Relaxed structures: RuCuAl4

In RuCuAl4, one Ru atom in 4 was replaced by Co or Ag. All runs used one cell of 24 atoms, in which the atoms and the lattice relaxed.

RuCuAl4 (I4/mmm), relaxed in r2SCAN (our DFT code):
{"group": "I4/mmm", "cell": {"a": 6.029, "c": 5.413}, "sites": [["Al", "8f", 0.25, 0.25, 0.25], ["Cu", "2a", 0, 0, 0], ["Ru", "2b", 0, 0, 0.5]]}

RuCuAl4 (I4/mmm), relaxed in PBEsol (our DFT code):
{"group": "I4/mmm", "cell": {"a": 6.013, "c": 5.404}, "sites": [["Al", "8f", 0.25, 0.25, 0.25], ["Cu", "2a", 0, 0, 0], ["Ru", "2b", 0, 0, 0.5]]}

RuCuAl4 (I4/mmm), relaxed in r2SCAN+rVV10 (our DFT code):
{"group": "I4/mmm", "cell": {"a": 6.017, "c": 5.406}, "sites": [["Al", "8f", 0.25, 0.25, 0.25], ["Cu", "2a", 0, 0, 0], ["Ru", "2b", 0, 0, 0.5]]}

RuCuAl4 (I4/mmm), relaxed in HSE06 (our DFT code):
{"group": "I4/mmm", "cell": {"a": 6.03, "c": 5.407}, "sites": [["Al", "8f", 0.25, 0.25, 0.25], ["Cu", "2a", 0, 0, 0], ["Ru", "2b", 0, 0, 0.5]]}

RuCuAl4 (I4/mmm), relaxed in AM05 (SIESTA):
{"group": "I4/mmm", "cell": {"a": 6.036, "c": 5.422}, "sites": [["Al", "8f", 0.25, 0.25, 0.25], ["Cu", "2a", 0, 0, 0], ["Ru", "2b", 0, 0, 0.5]]}

Co substituting for Ru in RuCuAl4 (I4/mmm), 1 in 4, relaxed in r2SCAN (our DFT code):
{"group": "I4/mmm", "cell": {"a": 8.472, "c": 10.784}, "sites": [["Al", "16n", 0, 0.246, 0.1228], ["Al", "16n", 0, 0.2499, 0.3739], ["Co", "2a", 0, 0, 0], ["Cu", "4c", 0, 0.5, 0], ["Cu", "4e", 0, 0, 0.2467], ["Ru", "2b", 0, 0, 0.5], ["Ru", "4d", 0, 0.5, 0.25]]}

Co substituting for Ru in RuCuAl4 (I4/mmm), 1 in 4, relaxed in PBEsol (our DFT code):
{"group": "I4/mmm", "cell": {"a": 8.445, "c": 10.781}, "sites": [["Al", "16n", 0, 0.2461, 0.1228], ["Al", "16n", 0, 0.2497, 0.3739], ["Co", "2a", 0, 0, 0], ["Cu", "4c", 0, 0.5, 0], ["Cu", "4e", 0, 0, 0.2469], ["Ru", "2b", 0, 0, 0.5], ["Ru", "4d", 0, 0.5, 0.25]]}

Co substituting for Ru in RuCuAl4 (I4/mmm), 1 in 4, relaxed in r2SCAN+rVV10 (our DFT code):
{"group": "I4/mmm", "cell": {"a": 8.454, "c": 10.772}, "sites": [["Al", "16n", 0, 0.246, 0.1227], ["Al", "16n", 0, 0.2499, 0.374], ["Co", "2a", 0, 0, 0], ["Cu", "4c", 0, 0.5, 0], ["Cu", "4e", 0, 0, 0.2467], ["Ru", "2b", 0, 0, 0.5], ["Ru", "4d", 0, 0.5, 0.25]]}

Co substituting for Ru in RuCuAl4 (I4/mmm), 1 in 4, relaxed in HSE06 (our DFT code):
{"group": "I4/mmm", "cell": {"a": 8.474, "c": 10.772}, "sites": [["Al", "16n", 0, 0.2461, 0.1227], ["Al", "16n", 0, 0.2499, 0.3738], ["Co", "2a", 0, 0, 0], ["Cu", "4c", 0, 0.5, 0], ["Cu", "4e", 0, 0, 0.2466], ["Ru", "2b", 0, 0, 0.5], ["Ru", "4d", 0, 0.5, 0.25]]}

Co substituting for Ru in RuCuAl4 (I4/mmm), 1 in 4, relaxed in AM05 (SIESTA):
{"group": "I4/mmm", "cell": {"a": 8.474, "c": 10.813}, "sites": [["Al", "16n", 0, 0.2459, 0.1227], ["Al", "16n", 0, 0.2497, 0.3739], ["Co", "2a", 0, 0, 0], ["Cu", "4c", 0, 0.5, 0], ["Cu", "4e", 0, 0, 0.2472], ["Ru", "2b", 0, 0, 0.5], ["Ru", "4d", 0, 0.5, 0.25]]}

Ag substituting for Ru in RuCuAl4 (I4/mmm), 1 in 4, relaxed in r2SCAN (our DFT code):
{"group": "I4/mmm", "cell": {"a": 8.537, "c": 10.985}, "sites": [["Ag", "2a", 0, 0, 0], ["Al", "16n", 0, 0.249, 0.3751], ["Al", "16n", 0, 0.2544, 0.1285], ["Cu", "4c", 0, 0.5, 0], ["Cu", "4e", 0, 0, 0.2491], ["Ru", "2b", 0, 0, 0.5], ["Ru", "4d", 0, 0.5, 0.25]]}

Ag substituting for Ru in RuCuAl4 (I4/mmm), 1 in 4, relaxed in PBEsol (our DFT code):
{"group": "I4/mmm", "cell": {"a": 8.511, "c": 10.974}, "sites": [["Ag", "2a", 0, 0, 0], ["Al", "16n", 0, 0.2489, 0.3751], ["Al", "16n", 0, 0.2542, 0.1285], ["Cu", "4c", 0, 0.5, 0], ["Cu", "4e", 0, 0, 0.2491], ["Ru", "2b", 0, 0, 0.5], ["Ru", "4d", 0, 0.5, 0.25]]}

Ag substituting for Ru in RuCuAl4 (I4/mmm), 1 in 4, relaxed in r2SCAN+rVV10 (our DFT code):
{"group": "I4/mmm", "cell": {"a": 8.518, "c": 10.972}, "sites": [["Ag", "2a", 0, 0, 0], ["Al", "16n", 0, 0.2491, 0.3751], ["Al", "16n", 0, 0.2542, 0.1285], ["Cu", "4c", 0, 0.5, 0], ["Cu", "4e", 0, 0, 0.2492], ["Ru", "2b", 0, 0, 0.5], ["Ru", "4d", 0, 0.5, 0.25]]}

Ag substituting for Ru in RuCuAl4 (I4/mmm), 1 in 4, relaxed in HSE06 (our DFT code):
{"group": "I4/mmm", "cell": {"a": 8.555, "c": 10.97}, "sites": [["Ag", "2a", 0, 0, 0], ["Al", "16n", 0, 0.2486, 0.3749], ["Al", "16n", 0, 0.2551, 0.1288], ["Cu", "4c", 0, 0.5, 0], ["Cu", "4e", 0, 0, 0.2483], ["Ru", "2b", 0, 0, 0.5], ["Ru", "4d", 0, 0.5, 0.25]]}

Ag substituting for Ru in RuCuAl4 (I4/mmm), 1 in 4, relaxed in AM05 (SIESTA):
{"group": "I4/mmm", "cell": {"a": 8.547, "c": 11.001}, "sites": [["Ag", "2a", 0, 0, 0], ["Al", "16n", 0, 0.2489, 0.375], ["Al", "16n", 0, 0.2543, 0.1283], ["Cu", "4c", 0, 0.5, 0], ["Cu", "4e", 0, 0, 0.249], ["Ru", "2b", 0, 0, 0.5], ["Ru", "4d", 0, 0.5, 0.25]]}
